Relaxed structures: ScBiSe3

In ScBiSe3, every Bi atom was replaced by As or Sb. Each began in the structure of ScBiSe3, and the atoms and the lattice relaxed within its symmetry.

ScBiSe3 (P21/m), relaxed in LDA (GPAW):
{"group": "P2_1/m", "cell": {"a": 6.558, "b": 3.914, "c": 10.259, "beta": 99.76}, "sites": [["Bi", "2e", 0.1509, 0.75, 0.1484], ["Sc", "2e", 0.2659, 0.75, 0.5141], ["Se", "2e", 0.0549, 0.25, 0.361], ["Se", "2e", 0.2718, 0.25, 0.9848], ["Se", "2e", 0.4608, 0.25, 0.6545]]}

ScBiSe3 (P21/m), relaxed in mBEEF (VASP):
{"group": "P2_1/m", "cell": {"a": 6.787, "b": 4.005, "c": 10.999, "beta": 103.99}, "sites": [["Bi", "2e", 0.1325, 0.75, 0.1582], ["Sc", "2e", 0.2638, 0.75, 0.5154], ["Se", "2e", 0.0433, 0.25, 0.3669], ["Se", "2e", 0.2667, 0.25, 0.0239], ["Se", "2e", 0.4824, 0.25, 0.6466]]}

ScAsSe3 (P21/m), relaxed in r2SCAN (VASP):
{"group": "P2_1/m", "cell": {"a": 6.801, "b": 3.828, "c": 9.808, "beta": 103.07}, "sites": [["As", "2e", 0.1338, 0.75, 0.1469], ["Sc", "2e", 0.2672, 0.75, 0.5142], ["Se", "2e", 0.0376, 0.25, 0.3469], ["Se", "2e", 0.2361, 0.25, 0.9999], ["Se", "2e", 0.4805, 0.25, 0.6671]]}

ScSbSe3 (P21/m), relaxed in r2SCAN (VASP):
{"group": "P2_1/m", "cell": {"a": 6.685, "b": 3.933, "c": 11.252, "beta": 106.54}, "sites": [["Sb", "2e", 0.1374, 0.75, 0.162], ["Sc", "2e", 0.2564, 0.75, 0.5119], ["Se", "2e", 0.0335, 0.25, 0.3659], ["Se", "2e", 0.2763, 0.25, 0.0442], ["Se", "2e", 0.4916, 0.25, 0.6463]]}

ScSbSe3 (P21/m), relaxed in LDA (GPAW) (doubtful: it relaxed to a cell whose proportions differ from the given one's by over 8%):
{"group": "P2_1/m", "cell": {"a": 6.532, "b": 3.865, "c": 10.214, "beta": 101.57}, "sites": [["Sb", "2e", 0.1438, 0.75, 0.1513], ["Sc", "2e", 0.265, 0.75, 0.515], ["Se", "2e", 0.0488, 0.25, 0.3588], ["Se", "2e", 0.2731, 0.25, 0.0023], ["Se", "2e", 0.4703, 0.25, 0.6583]]}
